Relaxed structures: Zr5Al2Sb

One point defect at a time was put into Zr5Al2Sb: Al vacancy; Zr vacancy (14-fold site). The perfect cell has 32 atoms. Its lattice was held, and the atoms relaxed.

Zr5Al2Sb (Fmmm), relaxed in MS-PBEl (VASP):
{"group": "Fmmm", "cell": {"a": 10.388, "b": 10.388, "c": 12.559}, "sites": [["Al", "8g", 0.1324, 0, 0], ["Al", "8h", 0, 0.1325, 0.5], ["Sb", "8f", 0.25, 0.25, 0.25], ["Zr", "8e", 0.25, 0.25, 0], ["Zr", "16m", 0, 0.1598, 0.1525], ["Zr", "16n", 0.1597, 0, 0.3475]]}

A neutral Al vacancy in Zr5Al2Sb (Fmmm), 32-atom cell, relaxed in r2SCAN (VASP):
{"group": "Amm2", "cell": {"a": 10.384, "b": 12.575, "c": 10.385}, "sites": [["Al", "2a", 0, 0, 0.1001], ["Al", "2b", 0.5, 0, 0.6136], ["Al", "2b", 0.5, 0, 0.8792], ["Al", "4c", 0.1307, 0, 0.7523], ["Al", "4c", 0.3699, 0, 0.2537], ["Sb", "8f", 0.2497, 0.2498, 0.4995], ["Zr", "4c", 0.2384, 0, 0.4997], ["Zr", "4c", 0.2525, 0, 0.9989], ["Zr", "4d", 0, 0.1588, 0.9047], ["Zr", "4d", 0, 0.1605, 0.6081], ["Zr", "4e", 0.5, 0.1512, 0.0919], ["Zr", "4e", 0.5, 0.1529, 0.4123], ["Zr", "8f", 0.1577, 0.1431, 0.2483], ["Zr", "8f", 0.3371, 0.1521, 0.7476]]}

A neutral Al vacancy in Zr5Al2Sb (Fmmm), 32-atom cell, relaxed in PBEsol (Quantum ESPRESSO):
{"group": "Amm2", "cell": {"a": 10.295, "b": 12.404, "c": 10.296}, "sites": [["Al", "2a", 0, 0, 0.1009], ["Al", "2b", 0.5, 0, 0.6128], ["Al", "2b", 0.5, 0, 0.8796], ["Al", "4c", 0.1321, 0, 0.7527], ["Al", "4c", 0.3691, 0, 0.2536], ["Sb", "8f", 0.2495, 0.2498, 0.4995], ["Zr", "4c", 0.2373, 0, 0.4991], ["Zr", "4c", 0.2527, 0, 0.9993], ["Zr", "4d", 0, 0.1594, 0.9047], ["Zr", "4d", 0, 0.1609, 0.6071], ["Zr", "4e", 0.5, 0.1524, 0.0915], ["Zr", "4e", 0.5, 0.1539, 0.4122], ["Zr", "8f", 0.1569, 0.1448, 0.2485], ["Zr", "8f", 0.338, 0.1537, 0.7479]]}

A neutral Al vacancy in Zr5Al2Sb (Fmmm), 32-atom cell, relaxed in MS-PBEl (VASP):
{"group": "Amm2", "cell": {"a": 10.388, "b": 12.559, "c": 10.388}, "sites": [["Al", "2a", 0, 0, 0.1014], ["Al", "2b", 0.5, 0, 0.6126], ["Al", "2b", 0.5, 0, 0.8798], ["Al", "4c", 0.1318, 0, 0.7524], ["Al", "4c", 0.369, 0, 0.2537], ["Sb", "8f", 0.2497, 0.2499, 0.4996], ["Zr", "4c", 0.2378, 0, 0.4992], ["Zr", "4c", 0.2524, 0, 0.9992], ["Zr", "4d", 0, 0.1591, 0.9048], ["Zr", "4d", 0, 0.1606, 0.6071], ["Zr", "4e", 0.5, 0.1522, 0.0922], ["Zr", "4e", 0.5, 0.154, 0.412], ["Zr", "8f", 0.1577, 0.1449, 0.2483], ["Zr", "8f", 0.3381, 0.1533, 0.7478]]}

A neutral Zr vacancy (14-fold site) in Zr5Al2Sb (Fmmm), 32-atom cell, relaxed in r2SCAN (VASP):
{"group": "C2/m", "cell": {"a": 10.385, "b": 12.575, "c": 10.384, "beta": 90.0}, "sites": [["Al", "4i", 0.1178, 0.5, 0.7505], ["Al", "4i", 0.1207, 0, 0.2502], ["Al", "4i", 0.2495, 0, 0.6182], ["Al", "4i", 0.2497, 0, 0.8806], ["Sb", "4g", 0, 0.2559, 0], ["Sb", "4h", 0, 0.2496, 0.5], ["Zr", "2b", 0, 0.5, 0], ["Zr", "2c", 0, 0, 0.5], ["Zr", "2d", 0, 0.5, 0.5], ["Zr", "8j", 0.0878, 0.1503, 0.7519], ["Zr", "8j", 0.0903, 0.3484, 0.2504], ["Zr", "8j", 0.2478, 0.1524, 0.0902], ["Zr", "8j", 0.2499, 0.151, 0.4099]]}

A neutral Zr vacancy (14-fold site) in Zr5Al2Sb (Fmmm), 32-atom cell, relaxed in PBEsol (Quantum ESPRESSO):
{"group": "C2/m", "cell": {"a": 10.296, "b": 12.404, "c": 10.295, "beta": 90.0}, "sites": [["Al", "4i", 0.1171, 0.5, 0.7507], ["Al", "4i", 0.1176, 0, 0.246], ["Al", "4i", 0.2457, 0, 0.8843], ["Al", "4i", 0.2496, 0, 0.6183], ["Sb", "4g", 0, 0.2523, 0], ["Sb", "4h", 0, 0.2508, 0.5], ["Zr", "2b", 0, 0.5, 0], ["Zr", "2c", 0, 0, 0.5], ["Zr", "2d", 0, 0.5, 0.5], ["Zr", "8j", 0.0891, 0.153, 0.7494], ["Zr", "8j", 0.0913, 0.3472, 0.249], ["Zr", "8j", 0.2488, 0.1513, 0.4096], ["Zr", "8j", 0.2494, 0.3446, 0.9085]]}

A neutral Zr vacancy (14-fold site) in Zr5Al2Sb (Fmmm), 32-atom cell, relaxed in MS-PBEl (VASP):
{"group": "C2/m", "cell": {"a": 10.388, "b": 12.559, "c": 10.388, "beta": 90.0}, "sites": [["Al", "4i", 0.117, 0.5, 0.7507], ["Al", "4i", 0.1186, 0, 0.2479], ["Al", "4i", 0.2474, 0, 0.8831], ["Al", "4i", 0.2495, 0, 0.6175], ["Sb", "4g", 0, 0.2548, 0], ["Sb", "4h", 0, 0.2502, 0.5], ["Zr", "2b", 0, 0.5, 0], ["Zr", "2c", 0, 0, 0.5], ["Zr", "2d", 0, 0.5, 0.5], ["Zr", "8j", 0.0886, 0.1521, 0.7506], ["Zr", "8j", 0.0911, 0.3475, 0.2498], ["Zr", "8j", 0.2492, 0.1543, 0.0911], ["Zr", "8j", 0.2494, 0.1517, 0.4093]]}
